Relaxed structures: ZnSiO3

The amount of Al in ZnSiO3 was varied, by putting it in place of one Zn atom in cells of 30 and 20 atoms. In each cell the atoms and the lattice relaxed.

ZnSiO3 (Imm2), relaxed in PBE (VASP):
{"group": "Imm2", "cell": {"a": 2.775, "b": 11.023, "c": 5.923}, "sites": [["O", "2a", 0, 0, 0.037], ["O", "2a", 0, 0, 0.645], ["O", "4d", 0, 0.3341, 0.3389], ["O", "4d", 0, 0.3935, 0.8436], ["Si", "2a", 0, 0, 0.3401], ["Si", "2b", 0, 0.5, 0.3421], ["Zn", "4d", 0, 0.2453, 0.6353]]}

Al substituting for Zn in ZnSiO3 (Imm2), 16.7% Al, spin-polarized, relaxed in PBE (VASP):
30
Lattice="-2.4185 0 5.5018 -6.547 4.1659 0.9814 -4.1284 -4.1659 -4.5204" pbc="T T T"
O -5.41 -2.784 -2.728
O -7.221 -1.337 -1.502
O -9.488 0 -1.052
Si -7.724 -2.787 -0.497
Zn -4.886 -1.258 -0.451
Zn -4.886 1.258 -0.451
Si -7.811 0 -0.393
O -1.633 0 -0.396
O -6.008 -2.792 0.182
O -6.008 2.792 0.182
Zn -11.267 0 0.259
O -8.235 -1.441 0.602
O -6.189 0 0.61
O -8.235 1.441 0.602
O -3.428 -1.39 0.884
O -3.428 1.39 0.884
Si -2.379 0 1.287
O -9.981 0 1.837
Zn -5.876 -2.825 2.12
Zn -5.876 2.825 2.12
Si -8.955 -1.406 2.269
Si -8.955 1.406 2.269
Al -6.018 0 2.422
O -7.817 0 2.707
O -7.828 2.784 2.774
O -3.077 0 2.967
O -5.215 -1.347 3.215
O -5.215 1.347 3.215
O -9.64 1.337 3.999
Si -10.143 2.787 5.005

Al substituting for Zn in ZnSiO3 (Imm2), 25% Al, spin-polarized, relaxed in PBE (VASP):
20
Lattice="-0.0031 -5.5847 0.0032 2.6293 0.0043 -5.4602 4.1979 1.3958 4.355" pbc="T T T"
Zn 3.138 -1.391 -4.196
Al 3.119 -4.186 -4.032
O 4.037 -2.858 -3.356
O 4.092 0.077 -3.422
O 5.122 -4.21 -1.488
O 5.083 -1.37 -1.518
Zn 1.643 0.089 -1.351
Zn 1.675 -2.885 -1.338
O 0.48 -1.409 -0.693
O 0.362 -4.177 -0.38
O 3.36 -2.79 -0.272
O 3.301 0 -0.258
Si 4.335 -4.203 0.162
Si 4.328 -1.378 0.16
O 5.514 -2.783 0.65
O 5.415 -0.003 0.691
O 3.649 -4.145 1.9
O 3.596 -1.434 1.886
Si 2.971 -2.793 2.942
Si 3.021 0 2.894
